Computed properties of SrAg2As2 (P4/nmm)

This crystal was built from SrPt2As2 (P4/nmm) by replacing Pt by Au, then replacing Au by Ag.

Method
PBEsol: plane-wave DFT (VASP), gave the structure
PET-OMat-S: machine-learned potential, relaxed for itself

Computing times, on virtual CPUs of a shared server
Method | k-points | One run
PBEsol (VASP) | 8×8×3 | 3.9 min on 1 CPU
SCAN (VASP) | 8×8×3 | 3.9 min on 6 CPUs
PET-OMat-S | n/a | under 1 s on 1 CPU
One run is the wall time to compute the 10-atom cell from scratch, at fixed geometry with those k-points, plus any analysis of its bands, orbitals and charges, which differs between methods.

The density of states is a broadened average over interpolated bands, and can be 20% or more from the value at the Fermi level itself. PBEsol: This metal's shear constants change too much with the k-mesh or smearing to give.

Structure
The crystal is tetragonal (P4/nmm). Its primitive cell in extended XYZ format, in Å:
10
Lattice="0 0 4.3917 -4.3917 0 0 0 -11.1526 0" pbc="T T T"
As -2.196 -9.61 0
As 0 -1.542 2.196
As -2.196 -5.576 2.196
As 0 -5.576 0
Sr -2.196 -2.716 0
Sr 0 -8.437 2.196
Ag -2.196 0 2.196
Ag 0 0 0
Ag -2.196 -7.082 0
Ag 0 -4.071 2.196

Properties
Formation energy (eV/atom): PBEsol gives −0.464, PET-OMat-S gives −0.443
Volume per atom (Å³): PBEsol gives 21.51, PET-OMat-S gives 22.74
Bulk modulus (GPa): PBEsol gives 74, PET-OMat-S gives 61
Density of states at E_F (states/eV per atom): PBEsol gives 0.29
Highest phonon at Γ (cm⁻¹): PBEsol gives 215, PET-OMat-S gives 199

It has no band gap in PBEsol.

Stability
At 0 K, PBEsol finds no imaginary vibration at the zone centre.